Relaxed structures: Ta2NbN3

One point defect at a time was put into Ta2NbN3: Ta-on-Nb antisite; Ta vacancy (6-fold site). The perfect cell has 36 atoms. Its lattice was held, and the atoms relaxed.

Ta2NbN3 (P-6), relaxed in LDA (VASP):
{"group": "P-6", "cell": {"a": 5.165, "c": 2.88}, "sites": [["N", "3k", 0.0023, 0.6091, 0.5], ["Nb", "1e", "2/3", "1/3", 0], ["Ta", "1b", 0, 0, 0.5], ["Ta", "1c", "1/3", "2/3", 0]]}

A neutral Ta-on-Nb antisite in Ta2NbN3 (P-6), 36-atom cell, relaxed in LDA (VASP):
{"group": "R3", "cell": {"a": 8.946, "c": 17.281}, "sites": [["N", "9b", 0.0717, 0.8687, 0.3331], ["N", "9b", 0.0717, 0.8687, 0.167], ["N", "9b", 0.0717, 0.8679, 0.6667], ["N", "9b", 0.0718, 0.8679, 0.5001], ["N", "9b", 0.072, 0.8683, 0.8332], ["N", "9b", 0.0721, 0.8684, 0], ["Nb", "3a", 0, 0, 0.0831], ["Nb", "3a", 0, 0, 0.4169], ["Nb", "3a", 0, 0, 0.5834], ["Nb", "3a", 0, 0, 0.75], ["Nb", "3a", 0, 0, 0.9166], ["Ta", "3a", 0, 0, 0.25], ["Ta", "9b", 0, 0.3335, 0.3332], ["Ta", "9b", 0.0001, 0.6672, 0.9167], ["Ta", "9b", 0.0002, 0.3334, 0.5002], ["Ta", "9b", 0.0003, 0.6669, 0.0833]]}

A neutral Ta vacancy (6-fold site) in Ta2NbN3 (P-6), 36-atom cell, relaxed in LDA (VASP):
{"group": "R3", "cell": {"a": 8.946, "c": 17.281}, "sites": [["N", "9b", 0.0721, 0.2085, 0.1642], ["N", "9b", 0.073, 0.2084, 0.3356], ["N", "9b", 0.0734, 0.2033, 0.0005], ["N", "9b", 0.0741, 0.2028, 0.8347], ["N", "9b", 0.0744, 0.2017, 0.4989], ["N", "9b", 0.0744, 0.2013, 0.666], ["Nb", "9b", 0.0027, 0.3406, 0.9166], ["Nb", "9b", 0.0029, 0.336, "5/12"], ["Ta", "3a", 0, 0, 0.0894], ["Ta", "3a", 0, 0, 0.4106], ["Ta", "3a", 0, 0, 0.5814], ["Ta", "3a", 0, 0, 0.7504], ["Ta", "3a", 0, 0, 0.9187], ["Ta", "9b", 0.0013, 0.664, 0.8325], ["Ta", "9b", 0.0018, 0.6647, 0.0007]]}
